Relaxed structures: WTeO6

Biaxial strain was applied to WTeO6 in the (0001) plane. Positive strain is tensile. Indices refer to the conventional cell of the ordered crystal (R-3). The atoms and the rest of the lattice relaxed, so that the only stress is the imposed one.

WTeO6 (R-3), +1% biaxial strain in the (0001) plane, relaxed in PBE (VASP):
{"group": "R-3", "cell": {"a": 5.223, "c": 13.187}, "sites": [["O", "18f", 0.0005, 0.59, 0.7495], ["Te", "3b", 0, 0, 0.5], ["W", "3a", 0, 0, 0]]}

WTeO6 (R-3), +2% biaxial strain in the (0001) plane, relaxed in PBE (VASP):
{"group": "R-3", "cell": {"a": 5.275, "c": 13.129}, "sites": [["O", "18f", 0.0007, 0.5823, 0.7496], ["Te", "3b", 0, 0, 0.5], ["W", "3a", 0, 0, 0]]}

WTeO6 (R-3), +3% biaxial strain in the (0001) plane, relaxed in PBE (VASP):
{"group": "R-3", "cell": {"a": 5.326, "c": 13.073}, "sites": [["O", "18f", 0.0009, 0.4269, 0.7497], ["Te", "3b", 0, 0, 0.5], ["W", "3a", 0, 0, 0]]}

WTeO6 (R-3), +3% biaxial strain in the (0001) plane, other dimensions held, relaxed in PBE (VASP):
{"group": "R-3", "cell": {"a": 5.326, "c": 13.246}, "sites": [["O", "18f", 0.0008, 0.4316, 0.7496], ["Te", "3b", 0, 0, 0.5], ["W", "3a", 0, 0, 0]]}
